Relaxed structures: AlTaO4

Films of AlTaO4 with (110) faces were cut to different thicknesses. Each has the bulk's composition, and bare surfaces. The in-plane lattice was held at the bulk's, and all atoms relaxed.

The (110) surface of AlTaO4 (I41md), 4.6 Å film, relaxed in PBE (Quantum ESPRESSO):
12
Lattice="5.4996 -0.0005 0 -2.2683 5.01 0 0 0 17.1561" pbc="T T F"
O -0.614 2.256 6.45
O 1.178 4.464 6.497
Ta 3.733 1.077 7.352
Al -0.147 3.667 7.559
O 1.919 0.506 8.165
O 3.625 3.06 8.335
O 4.759 0.555 8.821
O 0.785 3.011 8.991
Al 0.987 1.162 9.598
Ta 2.599 3.582 9.804
O 2.312 1.959 10.659
O -1.748 4.761 10.706

The (110) surface of AlTaO4 (I41md), 6.9 Å film, relaxed in PBE (Quantum ESPRESSO):
18
Lattice="5.4996 -0.0005 0 -2.2683 5.01 0 0 0 19.4663" pbc="T T F"
O -0.68 2.263 6.457
O 0.988 4.606 6.48
Ta 3.65 1.156 7.41
Al -0.316 3.767 7.517
O 1.85 0.585 8.278
O 3.53 3.181 8.255
O 4.726 0.55 8.857
O 0.758 3.013 8.856
Al 0.794 1.231 9.733
Ta 2.343 3.633 9.733
O 2.433 1.933 10.61
O -1.448 4.533 10.609
O -0.229 1.927 11.188
O 1.442 4.527 11.212
Al 3.562 1.265 11.95
Ta -0.451 3.802 12.056
O 2.342 0.314 13.01
O 3.789 2.8 12.987

The (110) surface of AlTaO4 (I41md), 9.2 Å film, relaxed in PBE (Quantum ESPRESSO):
24
Lattice="5.4996 -0.0005 0 -2.2683 5.01 0 0 0 21.7764" pbc="T T F"
O -0.622 2.244 6.444
O 1.07 4.549 6.464
Ta 3.712 1.112 7.378
Al -0.224 3.711 7.524
O 1.915 0.535 8.238
O 3.582 3.102 8.283
O 4.786 0.52 8.82
O 0.841 2.987 8.868
Al 0.881 1.195 9.656
Ta 2.474 3.616 9.775
O -1.447 4.555 10.595
O 2.421 1.931 10.66
O -0.329 1.932 11.116
O 1.302 4.555 11.181
Ta -0.276 3.616 12.002
Al 3.631 1.195 12.121
O 3.591 2.987 12.909
O 2.036 0.52 12.956
O 4.665 0.535 13.538
O 0.833 3.103 13.494
Al 2.526 3.711 14.253
Ta 0.962 1.112 14.399
O 2.127 2.243 15.333
O -1.679 4.549 15.312
